Relaxed structures: KHg2

Films of KHg2 with (110) faces were cut to different thicknesses. Each has the bulk's composition, and bare surfaces. The in-plane lattice was held at the bulk's, and all atoms relaxed.

KHg2 (Imma), relaxed in r2SCAN (VASP):
{"group": "Imma", "cell": {"a": 5.216, "b": 7.938, "c": 9.2}, "sites": [["Hg", "8h", 0, 0.053, 0.6627], ["K", "4e", 0, 0.25, 0.0486]]}

KHg2 (Imma), relaxed in PBEsol (VASP):
{"group": "Imma", "cell": {"a": 5.113, "b": 8.046, "c": 8.83}, "sites": [["Hg", "8h", 0, 0.0606, 0.6618], ["K", "4e", 0, 0.25, 0.0539]]}

The (110) surface of KHg2 (Imma), 4.3 Å film, relaxed in r2SCAN (VASP):
6
Lattice="6.6088 0.1541 0 -0.3629 6.6006 0 0 0 16.7921" pbc="T T F"
Hg 4.789 6.534 6.699
K 3.054 2.88 6.924
Hg -0.127 4.271 8.204
Hg 2.369 6.186 8.588
K 6.159 1.131 9.868
Hg 4.061 4.078 10.093

The (110) surface of KHg2 (Imma), 4.3 Å film, relaxed in PBEsol (VASP):
6
Lattice="6.497 0.0043 0 -0.5035 6.4775 0 0 0 16.7921" pbc="T T F"
Hg 4.648 6.395 6.789
K 2.877 2.704 6.885
Hg -0.261 4.244 8.214
Hg 2.234 5.956 8.578
K 6.096 1.023 9.907
Hg 3.822 3.809 10.003

The (110) surface of KHg2 (Imma), 6.5 Å film, relaxed in r2SCAN (VASP):
9
Lattice="6.6088 0.1541 0 -0.3629 6.6006 0 0 0 18.9503" pbc="T T F"
Hg 4.558 6.282 6.594
K 3.018 2.854 7.119
Hg -0.052 4.312 8.14
Hg 2.343 6.064 8.726
K 6.174 1.208 9.475
Hg 4.343 4.215 10.225
Hg 2.784 1.69 10.81
K 1.09 4.637 11.831
Hg 4.387 6.44 12.357

The (110) surface of KHg2 (Imma), 6.5 Å film, relaxed in PBEsol (VASP):
9
Lattice="6.497 0.0043 0 -0.5035 6.4775 0 0 0 18.9503" pbc="T T F"
Hg 4.319 6.073 6.639
K 2.875 2.708 7.136
Hg -0.202 4.298 8.109
Hg 2.189 5.88 8.75
K 6.075 1.078 9.475
Hg 4.165 4.052 10.2
Hg 2.775 1.546 10.841
K 0.949 4.489 11.814
Hg 4.191 6.192 12.312

The (110) surface of KHg2 (Imma), 8.6 Å film, relaxed in r2SCAN (VASP):
12
Lattice="6.6088 0.1541 0 -0.3629 6.6006 0 0 0 21.1086" pbc="T T F"
Hg 4.724 6.356 6.576
K 3.076 2.885 7.211
Hg -0.048 4.29 8.125
Hg 2.449 6.12 8.664
K 6.181 1.227 9.54
Hg 4.348 4.244 10.267
Hg 2.863 1.618 10.842
K 1.03 4.635 11.569
Hg 4.4 6.342 12.445
Hg 0.651 1.418 12.983
K 4.135 2.977 13.897
Hg 2.124 6.107 14.533

The (110) surface of KHg2 (Imma), 8.6 Å film, relaxed in PBEsol (VASP):
12
Lattice="6.497 0.0043 0 -0.5035 6.4775 0 0 0 21.1086" pbc="T T F"
Hg 4.498 6.151 6.636
K 2.923 2.754 7.217
Hg -0.175 4.275 8.121
Hg 2.29 5.955 8.688
K 6.062 1.092 9.561
Hg 4.15 4.08 10.233
Hg 2.813 1.505 10.876
K 0.901 4.493 11.548
Hg 4.17 6.108 12.421
Hg 0.641 1.306 12.988
K 4.04 2.831 13.891
Hg 1.962 5.912 14.473

The (110) surface of KHg2 (Imma), 10.8 Å film, relaxed in r2SCAN (VASP):
15
Lattice="6.6088 0.1541 0 -0.3629 6.6006 0 0 0 23.2669" pbc="T T F"
Hg 4.598 6.505 6.594
K 2.963 2.883 7.194
Hg -0.177 4.322 8.025
Hg 2.318 6.078 8.633
K 6.127 1.258 9.579
Hg 4.299 4.269 10.222
Hg 2.812 1.574 10.823
K 1.018 4.634 11.633
Hg 4.436 6.337 12.444
Hg 0.761 1.275 13.045
K 4.226 3.016 13.688
Hg 2.356 6.042 14.634
Hg 0.801 3.417 15.242
K 5.729 6.589 16.073
Hg 2.967 1.748 16.673

The (110) surface of KHg2 (Imma), 10.8 Å film, relaxed in PBEsol (VASP):
15
Lattice="6.497 0.0043 0 -0.5035 6.4775 0 0 0 23.2669" pbc="T T F"
Hg 4.364 6.262 6.646
K 2.819 2.74 7.199
Hg -0.296 4.298 8.04
Hg 2.164 5.898 8.673
K 6.007 1.117 9.585
Hg 4.109 4.103 10.214
Hg 2.758 1.471 10.839
K 0.892 4.512 11.633
Hg 4.212 6.139 12.428
Hg 0.736 1.209 13.053
K 4.109 2.872 13.682
Hg 2.175 5.888 14.594
Hg 0.772 3.311 15.227
K 5.472 6.299 16.068
Hg 2.869 1.633 16.621
